Relaxed structures: La4BiAs2Se

In La4BiAs2Se, one Bi atom in 4 was replaced by Mn, Sb or W. All runs used one cell of 32 atoms, in which the atoms and the lattice relaxed.

La4BiAs2Se (P2/m), relaxed in r2SCAN:
{"group": "P2/m", "cell": {"a": 7.684, "b": 4.445, "c": 7.748, "beta": 109.34}, "sites": [["As", "1f", 0, 0.5, 0.5], ["As", "1g", 0.5, 0, 0.5], ["Bi", "1a", 0, 0, 0], ["La", "2m", 0.2496, 0, 0.7361], ["La", "2n", 0.2602, 0.5, 0.2661], ["Se", "1e", 0.5, 0.5, 0]]}

La4BiAs2Se (P2/m), relaxed in PBEsol:
{"group": "P2/m", "cell": {"a": 7.572, "b": 4.381, "c": 7.637, "beta": 109.36}, "sites": [["As", "1f", 0, 0.5, 0.5], ["As", "1g", 0.5, 0, 0.5], ["Bi", "1a", 0, 0, 0], ["La", "2m", 0.2512, 0, 0.7372], ["La", "2n", 0.2612, 0.5, 0.2661], ["Se", "1e", 0.5, 0.5, 0]]}

Mn substituting for Bi in La4BiAs2Se (P2/m), 1 in 4, spin-polarized, relaxed in PBEsol:
{"group": "C2/m", "cell": {"a": 15.122, "b": 17.388, "c": 8.77, "beta": 125.18}, "sites": [["As", "2c", 0, 0, 0.5], ["As", "2d", 0, 0.5, 0.5], ["As", "4h", 0, 0.2456, 0.5], ["As", "8j", 0.2497, 0.3749, 0.5005], ["Bi", "2b", 0, 0.5, 0], ["Bi", "4g", 0, 0.2481, 0], ["La", "4i", 0.2425, 0, 0.7363], ["La", "4i", 0.2474, 0.5, 0.7434], ["La", "8j", 0.0018, 0.122, 0.2623], ["La", "8j", 0.0026, 0.3739, 0.2672], ["La", "8j", 0.243, 0.2493, 0.7372], ["Mn", "2a", 0, 0, 0], ["Se", "8j", 0.2489, 0.3745, 0.9993]]}

Sb substituting for Bi in La4BiAs2Se (P2/m), 1 in 4, relaxed in r2SCAN:
{"group": "C2/m", "cell": {"a": 15.358, "b": 17.766, "c": 8.914, "beta": 125.02}, "sites": [["As", "2c", 0, 0, 0.5], ["As", "2d", 0, 0.5, 0.5], ["As", "4h", 0, 0.2494, 0.5], ["As", "8j", 0.2499, 0.125, 0.4996], ["Bi", "2b", 0, 0.5, 0], ["Bi", "4g", 0, 0.25, 0], ["La", "4i", 0.2433, 0, 0.736], ["La", "4i", 0.2452, 0.5, 0.7385], ["La", "8j", 0.0028, 0.1239, 0.264], ["La", "8j", 0.003, 0.3749, 0.2666], ["La", "8j", 0.2431, 0.2498, 0.7359], ["Sb", "2a", 0, 0, 0], ["Se", "8j", 0.25, 0.125, 0.0001]]}

Sb substituting for Bi in La4BiAs2Se (P2/m), 1 in 4, relaxed in PBEsol:
{"group": "C2/m", "cell": {"a": 15.132, "b": 17.511, "c": 8.782, "beta": 125.0}, "sites": [["As", "2c", 0, 0, 0.5], ["As", "2d", 0, 0.5, 0.5], ["As", "4h", 0, 0.2492, 0.5], ["As", "8j", 0.2499, 0.125, 0.4997], ["Bi", "2b", 0, 0.5, 0], ["Bi", "4g", 0, 0.25, 0], ["La", "4i", 0.2431, 0, 0.7371], ["La", "4i", 0.2451, 0.5, 0.7396], ["La", "8j", 0.0023, 0.1239, 0.2638], ["La", "8j", 0.0024, 0.3749, 0.2665], ["La", "8j", 0.2428, 0.2498, 0.737], ["Sb", "2a", 0, 0, 0], ["Se", "8j", 0.25, 0.375, 0.9999]]}

W substituting for Bi in La4BiAs2Se (P2/m), 1 in 4, relaxed in r2SCAN:
32
Lattice="5.1372 -0.0011 7.2809 -7.6672 8.8364 -0.0279 -7.6992 -8.8641 -0.0027" pbc="T T T"
Bi -7.699 -4.445 -0.008
Se -11.482 -2.258 -0.007
Se -3.89 -2.211 0.005
Bi -7.697 -0.008 -0.012
Se -11.504 2.23 -0.017
Bi -7.687 4.352 -0.02
La -6.489 6.868 1.681
La -6.425 -6.812 1.792
La -2.448 -0.035 1.784
La -2.621 -4.444 1.93
La -10.277 -0.025 1.917
La -2.621 4.454 1.932
La -6.377 -2.222 1.958
La -6.362 2.209 1.96
As -5.134 -4.492 3.63
As -8.964 -2.252 3.575
As -1.314 -2.204 3.65
As -5.095 -0.022 3.61
As -8.965 2.229 3.599
As -1.276 2.199 3.612
As -5.119 4.468 3.62
As 2.546 0.024 3.65
La -7.655 -4.459 5.334
La -3.906 -2.225 5.32
La 0.029 -0.003 5.341
La -3.904 2.212 5.303
La -7.622 4.471 5.302
La -3.787 -6.818 5.447
La -3.719 6.863 5.536
La -7.941 -0.022 5.579
W -10.024 -0.345 7.095
Se 1.292 2.201 7.267

W substituting for Bi in La4BiAs2Se (P2/m), 1 in 4, relaxed in PBEsol:
32
Lattice="5.0622 -0.0012 7.1747 -7.5516 8.6891 -0.0303 -7.5916 -8.7236 0.0008" pbc="T T T"
Bi -7.593 -4.37 -0.003
Se -11.321 -2.22 -0.008
Se -3.839 -2.177 0.008
Bi -7.591 -0.008 -0.008
Se -11.338 2.188 -0.026
Se -3.79 2.172 -0.01
Bi -7.572 4.3 -0.023
La -2.399 -0.033 1.739
La -6.365 6.723 1.718
La -6.344 -6.719 1.758
La -2.596 -4.374 1.898
La -6.277 -2.195 1.933
La -10.144 -0.024 1.879
La -6.259 2.178 1.925
La -2.583 4.381 1.89
As -8.838 -2.213 3.529
As -8.828 2.187 3.55
As -5.059 -4.449 3.577
As -1.297 -2.171 3.604
As -5.019 -0.019 3.555
As 2.501 0.026 3.604
As -1.259 2.167 3.56
As -5.043 4.417 3.566
La -3.858 -2.198 5.24
La -3.848 2.18 5.225
La -7.51 4.389 5.242
La -7.536 -4.385 5.268
La 0.029 0.003 5.28
La -3.736 -6.724 5.386
La -3.72 6.718 5.411
La -7.764 -0.014 5.459
W -9.879 -0.366 6.995
